Relaxed structures: VCo2Si3

A uniaxial stress strained VCo2Si3 along [0001]. Positive strain is tensile. Indices refer to the conventional cell of the ordered crystal (R3m). The atoms and the rest of the lattice relaxed, so that the only stress is the imposed one.

VCo2Si3 (R3m), relaxed in PBEsol (VASP):
{"group": "R3m", "cell": {"a": 3.735, "c": 19.036}, "sites": [["Co", "3a", 0, 0, 0.5], ["Co", "3a", 0, 0, 0.9996], ["Si", "3a", 0, 0, 0.1214], ["Si", "3a", 0, 0, 0.3766], ["Si", "3a", 0, 0, 0.8764], ["V", "3a", 0, 0, 0.626]]}

VCo2Si3 (R3m), +0.5% uniaxial strain along [0001], relaxed in r2SCAN (VASP):
{"group": "R3m", "cell": {"a": 3.738, "c": 19.157}, "sites": [["Co", "3a", 0, 0, 0.0002], ["Co", "3a", 0, 0, 0.5], ["Si", "3a", 0, 0, 0.124], ["Si", "3a", 0, 0, 0.6228], ["Si", "3a", 0, 0, 0.879], ["V", "3a", 0, 0, 0.3741]]}

VCo2Si3 (R3m), +0.5% uniaxial strain along [0001], relaxed in PBEsol (VASP):
{"group": "R3m", "cell": {"a": 3.73, "c": 19.131}, "sites": [["Co", "3a", 0, 0, 0.0004], ["Co", "3a", 0, 0, 0.5], ["Si", "3a", 0, 0, 0.1235], ["Si", "3a", 0, 0, 0.6232], ["Si", "3a", 0, 0, 0.8788], ["V", "3a", 0, 0, 0.3741]]}

VCo2Si3 (R3m), +1% uniaxial strain along [0001], relaxed in r2SCAN (VASP):
{"group": "R3m", "cell": {"a": 3.733, "c": 19.252}, "sites": [["Co", "3a", 0, 0, 0.0002], ["Co", "3a", 0, 0, 0.5], ["Si", "3a", 0, 0, 0.1238], ["Si", "3a", 0, 0, 0.6226], ["Si", "3a", 0, 0, 0.8792], ["V", "3a", 0, 0, 0.3741]]}

VCo2Si3 (R3m), +1% uniaxial strain along [0001], relaxed in PBEsol (VASP):
{"group": "R3m", "cell": {"a": 3.725, "c": 19.226}, "sites": [["Co", "3a", 0, 0, 0.4999], ["Co", "3a", 0, 0, 0.9996], ["Si", "3a", 0, 0, 0.1209], ["Si", "3a", 0, 0, 0.3769], ["Si", "3a", 0, 0, 0.8767], ["V", "3a", 0, 0, 0.6259]]}

VCo2Si3 (R3m), +1.5% uniaxial strain along [0001], relaxed in r2SCAN (VASP):
{"group": "R3m", "cell": {"a": 3.729, "c": 19.348}, "sites": [["Co", "3a", 0, 0, 0.4999], ["Co", "3a", 0, 0, 0.9998], ["Si", "3a", 0, 0, 0.1206], ["Si", "3a", 0, 0, 0.3775], ["Si", "3a", 0, 0, 0.8763], ["V", "3a", 0, 0, 0.6259]]}

VCo2Si3 (R3m), +1.5% uniaxial strain along [0001], relaxed in PBEsol (VASP):
{"group": "R3m", "cell": {"a": 3.72, "c": 19.321}, "sites": [["Co", "3a", 0, 0, 0.0004], ["Co", "3a", 0, 0, 0.5002], ["Si", "3a", 0, 0, 0.1231], ["Si", "3a", 0, 0, 0.6229], ["Si", "3a", 0, 0, 0.8793], ["V", "3a", 0, 0, 0.3741]]}

VCo2Si3 (R3m), +1.5% uniaxial strain along [0001], other dimensions held, relaxed in r2SCAN (VASP):
{"group": "R3m", "cell": {"a": 3.743, "c": 19.348}, "sites": [["Co", "3a", 0, 0, 0.5], ["Co", "3a", 0, 0, 0.9998], ["Si", "3a", 0, 0, 0.1207], ["Si", "3a", 0, 0, 0.3774], ["Si", "3a", 0, 0, 0.8763], ["V", "3a", 0, 0, 0.6259]]}

VCo2Si3 (R3m), +1.5% uniaxial strain along [0001], other dimensions held, relaxed in PBEsol (VASP):
{"group": "R3m", "cell": {"a": 3.735, "c": 19.321}, "sites": [["Co", "3a", 0, 0, 0.4999], ["Co", "3a", 0, 0, 0.9996], ["Si", "3a", 0, 0, 0.1208], ["Si", "3a", 0, 0, 0.3769], ["Si", "3a", 0, 0, 0.8768], ["V", "3a", 0, 0, 0.6259]]}
